Relaxed structures: Na2TiWO6

A uniaxial stress strained Na2TiWO6 along [11-20]. Positive strain is tensile. The atoms and the rest of the lattice relaxed, so that the only stress is the imposed one.

Na2TiWO6 (R3), -0.5% uniaxial strain along [11-20], relaxed in PBE (VASP):
10
Lattice="0.0011 3.1428 4.5139 -2.7124 -1.5932 4.5285 2.7152 -1.5935 4.53" pbc="T T T"
Na -0.003 -0.02 3.467
W 0.005 3.13 4.51
O 1.211 -1.071 5.473
O -1.519 -0.544 5.479
O 0.304 1.588 5.476
Ti -0.001 -0.043 6.85
O -0.291 -1.613 7.774
O 1.53 0.522 7.76
O -1.227 1.039 7.762
Na 0.009 -0.041 10.273

Na2TiWO6 (R3), -1% uniaxial strain along [11-20], relaxed in PBE (VASP):
10
Lattice="0.0025 3.1387 4.5095 -2.6974 -1.6095 4.5361 2.7029 -1.6098 4.5393" pbc="T T T"
Na -0.005 -0.035 3.472
W 0.01 3.116 4.505
O 1.196 -1.085 5.474
O -1.512 -0.552 5.488
O 0.306 1.587 5.48
Ti -0.001 -0.08 6.855
O -0.287 -1.629 7.788
O 1.531 0.504 7.762
O -1.217 1.029 7.768
Na 0.018 -0.075 10.284

Na2TiWO6 (R3), -1.5% uniaxial strain along [11-20], relaxed in PBE (VASP):
10
Lattice="0.0028 3.136 4.5057 -2.6831 -1.6252 4.5441 2.6899 -1.6258 4.5479" pbc="T T T"
Na -0.008 -0.048 3.477
W 0.013 3.104 4.499
O 1.181 -1.099 5.476
O -1.507 -0.561 5.499
O 0.306 1.587 5.484
Ti -0.003 -0.113 6.858
O -0.285 -1.646 7.801
O 1.531 0.487 7.764
O -1.206 1.019 7.776
Na 0.024 -0.105 10.295

Na2TiWO6 (R3), -1.5% uniaxial strain along [11-20], other dimensions held, relaxed in PBE (VASP):
10
Lattice="0 3.1494 4.5205 -2.6865 -1.5747 4.5205 2.6865 -1.5747 4.5205" pbc="T T T"
Na -0.009 -0.005 3.461
O 1.185 -1.063 5.469
O -1.507 -0.509 5.471
O 0.318 1.599 5.485
Ti -0.003 -0.02 6.836
O -0.31 -1.589 7.761
O 1.519 0.529 7.764
O -1.21 1.075 7.76
W -2.681 1.563 9.033
Na 0.012 -0.006 10.264
